Relaxed structures: Pb3CdTe4

Superlattices of Pb3CdTe4 and Pb3CdSe4 were built with (100) interfaces. Each has n planes of Te and then n of Se, and n was varied. Indices refer to the conventional cell of the ordered crystal (C2/m). On the cubic axes of the simpler crystal in which Cd and Pb aren't told apart, (100) is of the type {111}. Each stands free: its atoms and lattice relaxed, so the two kinds of layer share one in-plane lattice. The two pure crystals are given unstrained, in the same structure.

Pb3CdTe4 (C2/m), relaxed in LDA (CP2K):
{"group": "C2/m", "cell": {"a": 14.633, "b": 4.441, "c": 7.661, "beta": 99.67}, "sites": [["Cd", "2a", 0, 0, 0], ["Pb", "2d", 0, 0.5, 0.5], ["Pb", "4i", 0.2452, 0, 0.7493], ["Te", "4i", 0.116, 0.5, 0.8856], ["Te", "4i", 0.1238, 0, 0.3623]]}

Pb3CdTe2Se2 (Cm), 1 + 1 superlattice, relaxed in PBEsol (VASP):
{"group": "Cm", "cell": {"a": 14.396, "b": 4.362, "c": 7.558, "beta": 99.95}, "sites": [["Cd", "2a", 0.4903, 0.5, 0.9946], ["Pb", "2a", 0.2538, 0, 0.7535], ["Pb", "2a", 0.2628, 0.5, 0.2509], ["Pb", "2a", 0.4933, 0, 0.4997], ["Se", "2a", 0.377, 0.5, 0.6435], ["Se", "2a", 0.3852, 0, 0.1108], ["Te", "2a", 0.115, 0.5, 0.8882], ["Te", "2a", 0.1227, 0, 0.3589]]}

Pb3CdTe2Se2 (Cm), 1 + 1 superlattice, relaxed in LDA (CP2K):
{"group": "Cm", "cell": {"a": 14.199, "b": 4.312, "c": 7.462, "beta": 99.87}, "sites": [["Cd", "2a", 0.4905, 0.5, 0.9959], ["Pb", "2a", 0.2545, 0, 0.7535], ["Pb", "2a", 0.2622, 0.5, 0.252], ["Pb", "2a", 0.4929, 0, 0.4997], ["Se", "2a", 0.3765, 0.5, 0.6406], ["Se", "2a", 0.3843, 0, 0.1115], ["Te", "2a", 0.116, 0.5, 0.8856], ["Te", "2a", 0.1231, 0, 0.3612]]}

Pb3CdTe2Se2 (P21/m), 2 + 2 superlattice, relaxed in PBEsol (VASP):
{"group": "P2_1/m", "cell": {"a": 7.572, "b": 4.359, "c": 14.4, "beta": 100.07}, "sites": [["Cd", "2e", 0.0082, 0.75, 0.769], ["Pb", "2e", 0.2455, 0.25, 0.0014], ["Pb", "2e", 0.2523, 0.75, 0.5083], ["Pb", "2e", 0.4985, 0.75, 0.2368], ["Se", "2e", 0.1063, 0.75, 0.128], ["Se", "2e", 0.3573, 0.75, 0.8804], ["Te", "2e", 0.1142, 0.25, 0.6424], ["Te", "2e", 0.3554, 0.25, 0.3648]]}

Pb3CdTe2Se2 (P21/m), 2 + 2 superlattice, relaxed in LDA (CP2K):
{"group": "P2_1/m", "cell": {"a": 7.476, "b": 4.311, "c": 14.206, "beta": 99.99}, "sites": [["Cd", "2e", 0.0077, 0.75, 0.7694], ["Pb", "2e", 0.2461, 0.25, 0.0007], ["Pb", "2e", 0.2525, 0.75, 0.508], ["Pb", "2e", 0.4984, 0.75, 0.2367], ["Se", "2e", 0.1074, 0.75, 0.1269], ["Se", "2e", 0.3595, 0.75, 0.8809], ["Te", "2e", 0.1162, 0.25, 0.6418], ["Te", "2e", 0.3581, 0.25, 0.3651]]}

Pb3CdSe4 (C2/m), relaxed in PBEsol (VASP):
{"group": "C2/m", "cell": {"a": 14.006, "b": 4.237, "c": 7.349, "beta": 99.95}, "sites": [["Cd", "2a", 0, 0, 0], ["Pb", "2d", 0, 0.5, 0.5], ["Pb", "4i", 0.2471, 0, 0.7529], ["Se", "4i", 0.114, 0.5, 0.8887], ["Se", "4i", 0.1227, 0, 0.3575]]}

Pb3CdSe4 (C2/m), relaxed in LDA (CP2K):
{"group": "C2/m", "cell": {"a": 13.811, "b": 4.183, "c": 7.245, "beta": 99.85}, "sites": [["Cd", "2a", 0, 0, 0], ["Pb", "2d", 0, 0.5, 0.5], ["Pb", "4i", 0.2475, 0, 0.7523], ["Se", "4i", 0.1149, 0.5, 0.8871], ["Se", "4i", 0.1231, 0, 0.3601]]}
